Computed properties of Na2LiCu3C6 (R32)

Na2LiCu3C6 was derived from LiAuC2 (P-6m2) by replacing 66.7% of the Li by Na in an ordered pattern, then replacing Au by Cu.

How was it computed?
VASP relaxed the cell in HSE06, with PBE PAW potentials (Li_sv, C, Na_pv, Cu), a 520 eV cutoff, Gaussian smearing of 0.02 eV, 25% exact exchange screened at 0.2 1/Å, and energies, forces and stresses corrected to twice the k-points along each axis by r2SCAN's change. A copy was also relaxed with r2SCAN (VASP).

Computing times, on virtual CPUs of a shared Intel Xeon server
Method | k-points | One run
HSE06 (VASP) | 2×2×2 | 7.2 min on 1 CPU
r2SCAN (VASP) | 4×4×4 | 8.5 min on 1 CPU
DSH (VASP) | 2×2×2 | 2.6 min on 2 CPUs
One run is the wall time to compute the 12-atom cell from scratch, at fixed geometry with those k-points, plus any analysis of its bands, orbitals and charges, which differs between methods. One run of DSH (VASP) leaves out the run for its permittivity. Semilocal runs correct the energies, forces and stresses of HSE06 (VASP) for a coarse k-mesh, and a single run's time leaves them out.

The formation energy's elemental references include diamond-cubic C. Optical values are for the mean permittivity over polarisations, from direct transitions, broadened by 0.1 eV or more, and lack excitons, local fields and phonons. They have a k-mesh of their own (8×8×8), which can leave them a few per cent off. For HSE06 they come from its own bands, often on a coarser mesh. The onset of absorption is not the band gap. In tests on known crystals, it was typically 23% too low in PBEsol and 8% too low in r2SCAN, but 9% too high with the hybrid HSE06. The HSE06 k-mesh is coarse, which can put its gap about 0.1 eV off.

Where are the atoms?
The crystal is trigonal (R32). Its primitive cell in POSCAR format:
Na2LiCu3C6
1.0
-2.1105 3.6556 4.9424
-2.1105 -3.6556 4.9424
4.2211 0 4.9424
Li Na C Cu
1 2 6 3
Direct
0 0 0
0.3404 0.3404 0.3404
0.6596 0.6596 0.6596
0.3525 0.7382 0.0346
0.7382 0.0346 0.3525
0.0346 0.3525 0.7382
0.6475 0.9654 0.2618
0.9654 0.2618 0.6475
0.2618 0.6475 0.9654
0.5 0.859 0.141
0.859 0.141 0.5
0.141 0.5 0.859

What does the calculation predict?
Property | Method and value
Band gap (eV) | HSE06 gives 2.92, r2SCAN gives 1.68
Formation energy (eV/atom) | HSE06 gives 0.285, r2SCAN gives 0.239
Volume per atom (Å³) | HSE06 gives 19.07, r2SCAN gives 18.30
Onset of strong absorption (10 per μm), in eV | HSE06 gives 3.43, r2SCAN gives 2.16

In HSE06 the gap is indirect; the valence edge is mainly Cu d and C p; the conduction edge is mainly Cu p and C p. The hybrid DSH in the program VASP disagrees on the band gap, giving 4.18 eV. PBEsol in the program GPAW disagrees on the formation energy, giving 0.442 eV/atom.

What is known of its stability?
At 0 K, PBEsol in the program GPAW finds no imaginary vibration at the zone centre. In HSE06 it is unstable against its elements.